Relaxed structures: Hf3Zr3TiN7

Biaxial strain was applied to Hf3Zr3TiN7 in the (100) plane. Positive strain is tensile. The atoms and the rest of the lattice relaxed, so that the only stress is the imposed one.

Hf3Zr3TiN7 (I4mm), -1.2% biaxial strain in the (100) plane, relaxed in PBE (VASP):
{"group": "Imm2", "cell": {"a": 3.168, "b": 3.232, "c": 31.279}, "sites": [["Hf", "2b", 0, 0.5, 0.1417], ["Hf", "2b", 0, 0.5, 0.286], ["Hf", "2b", 0, 0.5, 0.7138], ["N", "2b", 0, 0.5, 0.0698], ["N", "2b", 0, 0.5, 0.2137], ["N", "2b", 0, 0.5, 0.3573], ["N", "2b", 0, 0.5, 0.5001], ["N", "2b", 0, 0.5, 0.6426], ["N", "2b", 0, 0.5, 0.7852], ["N", "2b", 0, 0.5, 0.9314], ["Ti", "2b", 0, 0.5, 0.0003], ["Zr", "2b", 0, 0.5, 0.4311], ["Zr", "2b", 0, 0.5, 0.569], ["Zr", "2b", 0, 0.5, 0.8582]]}

Hf3Zr3TiN7 (I4mm), -2.4% biaxial strain in the (100) plane, relaxed in PBE (VASP):
{"group": "Imm2", "cell": {"a": 3.13, "b": 3.259, "c": 30.9}, "sites": [["Hf", "2b", 0, 0.5, 0.1416], ["Hf", "2b", 0, 0.5, 0.286], ["Hf", "2b", 0, 0.5, 0.7138], ["N", "2b", 0, 0.5, 0.0696], ["N", "2b", 0, 0.5, 0.2137], ["N", "2b", 0, 0.5, 0.3573], ["N", "2b", 0, 0.5, 0.5001], ["N", "2b", 0, 0.5, 0.6426], ["N", "2b", 0, 0.5, 0.7853], ["N", "2b", 0, 0.5, 0.9315], ["Ti", "2b", 0, 0.5, 0.0003], ["Zr", "2b", 0, 0.5, 0.4308], ["Zr", "2b", 0, 0.5, 0.5692], ["Zr", "2b", 0, 0.5, 0.8582]]}

Hf3Zr3TiN7 (I4mm), -3.6% biaxial strain in the (100) plane, relaxed in PBE (VASP):
{"group": "Imm2", "cell": {"a": 3.091, "b": 3.291, "c": 30.52}, "sites": [["Hf", "2a", 0, 0, 0.1416], ["Hf", "2a", 0, 0, 0.2859], ["Hf", "2a", 0, 0, 0.7139], ["N", "2a", 0, 0, 0.0694], ["N", "2a", 0, 0, 0.2137], ["N", "2a", 0, 0, 0.3573], ["N", "2a", 0, 0, 0.5], ["N", "2a", 0, 0, 0.6426], ["N", "2a", 0, 0, 0.7854], ["N", "2a", 0, 0, 0.9317], ["Ti", "2a", 0, 0, 0.0003], ["Zr", "2a", 0, 0, 0.4307], ["Zr", "2a", 0, 0, 0.5693], ["Zr", "2a", 0, 0, 0.8583]]}

Hf3Zr3TiN7 (I4mm), -3.6% biaxial strain in the (100) plane, other dimensions held, relaxed in PBE (VASP):
{"group": "Imm2", "cell": {"a": 3.091, "b": 3.207, "c": 30.52}, "sites": [["Hf", "2b", 0, 0.5, 0.1416], ["Hf", "2b", 0, 0.5, 0.286], ["Hf", "2b", 0, 0.5, 0.7138], ["N", "2b", 0, 0.5, 0.0694], ["N", "2b", 0, 0.5, 0.2137], ["N", "2b", 0, 0.5, 0.3573], ["N", "2b", 0, 0.5, 0.5], ["N", "2b", 0, 0.5, 0.6425], ["N", "2b", 0, 0.5, 0.7854], ["N", "2b", 0, 0.5, 0.9316], ["Ti", "2b", 0, 0.5, 0.0003], ["Zr", "2b", 0, 0.5, 0.4307], ["Zr", "2b", 0, 0.5, 0.5693], ["Zr", "2b", 0, 0.5, 0.8583]]}
